Relaxed structures: VMn2GaO6

Biaxial strain was applied to VMn2GaO6 in the (0001) plane. Positive strain is tensile. The atoms and the rest of the lattice relaxed, so that the only stress is the imposed one.

VMn2GaO6 (R3), -1.6% biaxial strain in the (0001) plane, spin-polarized, relaxed in r2SCAN (VASP):
{"group": "R3", "cell": {"a": 4.98, "c": 13.867}, "sites": [["Ga", "3a", 0, 0, 0.0019], ["Mn", "3a", 0, 0, 0.2068], ["Mn", "3a", 0, 0, 0.7063], ["O", "9b", 0.0115, 0.696, 0.1053], ["O", "9b", 0.012, 0.3063, 0.6066], ["V", "3a", 0, 0, 0.504]]}

VMn2GaO6 (R3), -1.6% biaxial strain in the (0001) plane, spin-polarized, relaxed in PBEsol (Quantum ESPRESSO):
{"group": "R3", "cell": {"a": 4.961, "c": 13.789}, "sites": [["Ga", "3a", 0, 0, 0.0006], ["Mn", "3a", 0, 0, 0.2916], ["Mn", "3a", 0, 0, 0.7948], ["O", "9b", 0.0329, 0.6814, 0.56], ["O", "9b", 0.0336, 0.3616, 0.0609], ["V", "3a", 0, 0, 0.4956]]}

VMn2GaO6 (R3), -0.8% biaxial strain in the (0001) plane, spin-polarized, relaxed in r2SCAN (VASP):
{"group": "R3", "cell": {"a": 5.021, "c": 13.764}, "sites": [["Ga", "3a", 0, 0, 0.0011], ["Mn", "3a", 0, 0, 0.2076], ["Mn", "3a", 0, 0, 0.7072], ["O", "9b", 0.0131, 0.6972, 0.1054], ["O", "9b", 0.0131, 0.306, 0.6064], ["V", "3a", 0, 0, 0.5035]]}

VMn2GaO6 (R3), -0.8% biaxial strain in the (0001) plane, spin-polarized, relaxed in PBEsol (Quantum ESPRESSO):
{"group": "R3", "cell": {"a": 5.002, "c": 13.683}, "sites": [["Ga", "3a", 0, 0, 0.0014], ["Mn", "3a", 0, 0, 0.2908], ["Mn", "3a", 0, 0, 0.7941], ["O", "9b", 0.034, 0.683, 0.5599], ["O", "9b", 0.035, 0.3618, 0.0611], ["V", "3a", 0, 0, 0.4962]]}

VMn2GaO6 (R3), +0.8% biaxial strain in the (0001) plane, spin-polarized, relaxed in r2SCAN (VASP):
{"group": "R3", "cell": {"a": 5.102, "c": 13.565}, "sites": [["Ga", "3a", 0, 0, 0.0009], ["Mn", "3a", 0, 0, 0.2907], ["Mn", "3a", 0, 0, 0.7911], ["O", "9b", 0.0341, 0.6855, 0.5609], ["O", "9b", 0.0428, 0.3606, 0.0608], ["V", "3a", 0, 0, 0.4975]]}

VMn2GaO6 (R3), +0.8% biaxial strain in the (0001) plane, spin-polarized, relaxed in PBEsol (Quantum ESPRESSO):
{"group": "R3", "cell": {"a": 5.082, "c": 13.477}, "sites": [["Ga", "3a", 0, 0, 0.003], ["Mn", "3a", 0, 0, 0.2892], ["Mn", "3a", 0, 0, 0.7925], ["O", "9b", 0.0359, 0.6868, 0.5598], ["O", "9b", 0.0383, 0.362, 0.0613], ["V", "3a", 0, 0, 0.4975]]}

VMn2GaO6 (R3), +1.6% biaxial strain in the (0001) plane, spin-polarized, relaxed in r2SCAN (VASP):
{"group": "R3", "cell": {"a": 5.142, "c": 13.478}, "sites": [["Ga", "3a", 0, 0, 0.002], ["Mn", "3a", 0, 0, 0.2899], ["Mn", "3a", 0, 0, 0.7904], ["O", "9b", 0.0355, 0.6881, 0.5607], ["O", "9b", 0.044, 0.3604, 0.061], ["V", "3a", 0, 0, 0.498]]}

VMn2GaO6 (R3), +1.6% biaxial strain in the (0001) plane, spin-polarized, relaxed in PBEsol (Quantum ESPRESSO):
{"group": "R3", "cell": {"a": 5.123, "c": 13.379}, "sites": [["Ga", "3a", 0, 0, 0.0039], ["Mn", "3a", 0, 0, 0.2885], ["Mn", "3a", 0, 0, 0.7917], ["O", "9b", 0.0368, 0.6887, 0.5597], ["O", "9b", 0.0397, 0.362, 0.0614], ["V", "3a", 0, 0, 0.498]]}

VMn2GaO6 (R3), +1.6% biaxial strain in the (0001) plane, other dimensions held, spin-polarized, relaxed in r2SCAN (VASP):
{"group": "R3", "cell": {"a": 5.142, "c": 13.668}, "sites": [["Ga", "3a", 0, 0, 0.0025], ["Mn", "3a", 0, 0, 0.2903], ["Mn", "3a", 0, 0, 0.7913], ["O", "9b", 0.0359, 0.6898, 0.5603], ["O", "9b", 0.0436, 0.3602, 0.0609], ["V", "3a", 0, 0, 0.4978]]}

VMn2GaO6 (R3), +1.6% biaxial strain in the (0001) plane, other dimensions held, spin-polarized, relaxed in PBEsol (Quantum ESPRESSO):
{"group": "R3", "cell": {"a": 5.123, "c": 13.579}, "sites": [["Ga", "3a", 0, 0, 0.0042], ["Mn", "3a", 0, 0, 0.2893], ["Mn", "3a", 0, 0, 0.7927], ["O", "9b", 0.0366, 0.6896, 0.5592], ["O", "9b", 0.0392, 0.3619, 0.0612], ["V", "3a", 0, 0, 0.4978]]}
